Relaxed structures: Ca2TiZrO6

In Ca2TiZrO6, every Ca atom was replaced by Ge, Sr or Ba. Each began in the structure of Ca2TiZrO6, and the atoms and the lattice relaxed within its symmetry.

Ge2TiZrO6 (P4/mmm), unstable to distortion according to a learned potential, relaxed in r2SCAN (VASP):
{"group": "P4/mmm", "cell": {"a": 5.617, "c": 4.015}, "sites": [["Ge", "2e", 0, 0.5, 0.5], ["O", "1b", 0, 0, 0.5], ["O", "1d", 0.5, 0.5, 0.5], ["O", "4j", 0.2585, 0.2585, 0], ["Ti", "1c", 0.5, 0.5, 0], ["Zr", "1a", 0, 0, 0]]}

Ge2TiZrO6 (P4/mmm), unstable to distortion according to a learned potential, relaxed in PBEsol (GPAW):
{"group": "P4/mmm", "cell": {"a": 5.586, "c": 3.987}, "sites": [["Ge", "2e", 0, 0.5, 0.5], ["O", "1b", 0, 0, 0.5], ["O", "1d", 0.5, 0.5, 0.5], ["O", "4j", 0.258, 0.258, 0], ["Ti", "1c", 0.5, 0.5, 0], ["Zr", "1a", 0, 0, 0]]}

Sr2TiZrO6 (P4/mmm), held on the lattice of Ca2TiZrO6, relaxed in r2SCAN (VASP):
{"group": "P4/mmm", "cell": {"a": 5.625, "c": 4.014}, "sites": [["O", "1b", 0, 0, 0.5], ["O", "1d", 0.5, 0.5, 0.5], ["O", "4j", 0.258, 0.258, 0], ["Sr", "2e", 0, 0.5, 0.5], ["Ti", "1c", 0.5, 0.5, 0], ["Zr", "1a", 0, 0, 0]]}

Sr2TiZrO6 (P4/mmm), held on the lattice of Ca2TiZrO6, relaxed in PBEsol (GPAW):
{"group": "P4/mmm", "cell": {"a": 5.603, "c": 3.994}, "sites": [["O", "1b", 0, 0, 0.5], ["O", "1d", 0.5, 0.5, 0.5], ["O", "4j", 0.2574, 0.2574, 0], ["Sr", "2e", 0, 0.5, 0.5], ["Ti", "1c", 0.5, 0.5, 0], ["Zr", "1a", 0, 0, 0]]}
